Relaxed structures: Na6SbBi

Films of Na6SbBi with (11-20) faces were cut to different thicknesses. Each has the bulk's composition, and bare surfaces. The in-plane lattice was held at the bulk's, and all atoms relaxed.

The (11-20) surface of Na6SbBi (P-6m2), 5.4 Å film, relaxed in PBE:
16
Lattice="9.649 0 0 0 9.3965 0 0 0 15.7125" pbc="T T F"
Na 0 4.268 6.216
Na 4.825 5.204 6.225
Na 3.172 1.456 6.676
Na 6.477 1.456 6.676
Na 1.713 7.905 6.701
Na 7.936 7.905 6.701
Bi 0 1.28 6.911
Sb 4.825 8.111 7.036
Sb 4.825 3.413 8.677
Bi 0 5.978 8.801
Na 1.713 3.207 9.012
Na 7.936 3.207 9.012
Na 3.172 6.154 9.037
Na 6.477 6.154 9.037
Na 4.825 0.506 9.488
Na 0 8.966 9.497

The (11-20) surface of Na6SbBi (P-6m2), 8.1 Å film, relaxed in PBE:
24
Lattice="9.649 0 0 0 9.3965 0 0 0 18.4251" pbc="T T F"
Bi 0 1.336 6.456
Na 0 4.385 6.473
Na 1.74 7.916 6.484
Na 7.909 7.916 6.484
Na 3.137 1.427 6.585
Na 6.512 1.427 6.585
Na 4.825 5.031 6.562
Sb 4.825 8.04 6.565
Na 4.825 0.141 9.213
Na 1.64 3.05 9.213
Na 8.009 3.05 9.213
Sb 4.825 3.287 9.213
Bi 0 6.097 9.213
Na 3.226 6.45 9.213
Na 6.423 6.45 9.213
Na 0 9.279 9.213
Na 3.137 1.427 11.84
Na 6.512 1.427 11.84
Na 4.825 5.031 11.863
Na 1.74 7.916 11.941
Na 7.909 7.916 11.941
Sb 4.825 8.04 11.86
Bi 0 1.336 11.969
Na 0 4.385 11.952

The (11-20) surface of Na6SbBi (P-6m2), 10.9 Å film, relaxed in PBE:
32
Lattice="9.649 0 0 0 9.3965 0 0 0 21.1376" pbc="T T F"
Na 0 4.374 6.282
Na 4.825 5.04 6.405
Bi 0 1.359 6.598
Na 1.716 7.94 6.592
Na 7.933 7.94 6.592
Na 3.173 1.391 6.696
Na 6.476 1.391 6.696
Sb 4.825 8.013 6.757
Sb 4.825 3.234 8.941
Bi 0 6.146 8.911
Na 1.648 3.122 9.065
Na 8.001 3.122 9.065
Na 3.21 6.344 9.125
Na 6.439 6.344 9.125
Na 4.825 0.077 9.439
Na 0 9.335 9.376
Na 4.825 4.775 11.698
Na 0 4.637 11.762
Na 3.21 1.646 12.013
Na 6.439 1.646 12.013
Na 1.648 7.821 12.072
Na 8.001 7.821 12.072
Bi 0 1.447 12.226
Sb 4.825 7.932 12.196
Sb 4.825 3.315 14.381
Na 3.173 6.089 14.442
Na 6.476 6.089 14.442
Na 1.716 3.242 14.546
Na 7.933 3.242 14.546
Bi 0 6.057 14.54
Na 4.825 0.342 14.733
Na 0 9.072 14.855

The (11-20) surface of Na6SbBi (P-6m2), 13.6 Å film, relaxed in PBE:
40
Lattice="9.649 0 0 0 9.3965 0 0 0 23.8502" pbc="T T F"
Bi 0 1.367 6.446
Na 0 4.388 6.385
Na 4.825 5.002 6.511
Na 1.736 7.928 6.557
Na 7.913 7.928 6.557
Na 3.151 1.387 6.677
Na 6.498 1.387 6.677
Sb 4.825 7.988 6.665
Sb 4.825 3.215 9.112
Bi 0 6.164 9.051
Na 1.62 3.093 9.156
Na 8.029 3.093 9.156
Na 3.245 6.359 9.205
Na 6.404 6.359 9.205
Na 0 9.354 9.208
Na 4.825 0.067 9.316
Bi 0 1.533 11.925
Na 3.197 1.605 11.925
Na 6.452 1.605 11.925
Na 0 4.684 11.925
Na 4.825 4.737 11.925
Na 1.667 7.878 11.925
Sb 4.825 7.851 11.925
Na 7.982 7.878 11.925
Na 4.825 0.067 14.534
Na 3.245 6.359 14.645
Na 6.404 6.359 14.645
Na 0 9.354 14.642
Na 1.62 3.093 14.694
Na 8.029 3.093 14.694
Sb 4.825 3.215 14.738
Bi 0 6.164 14.799
Na 3.151 1.387 17.173
Na 6.498 1.387 17.173
Sb 4.825 7.988 17.185
Na 4.825 5.002 17.339
Na 1.736 7.928 17.293
Na 7.913 7.928 17.293
Bi 0 1.367 17.404
Na 0 4.388 17.465
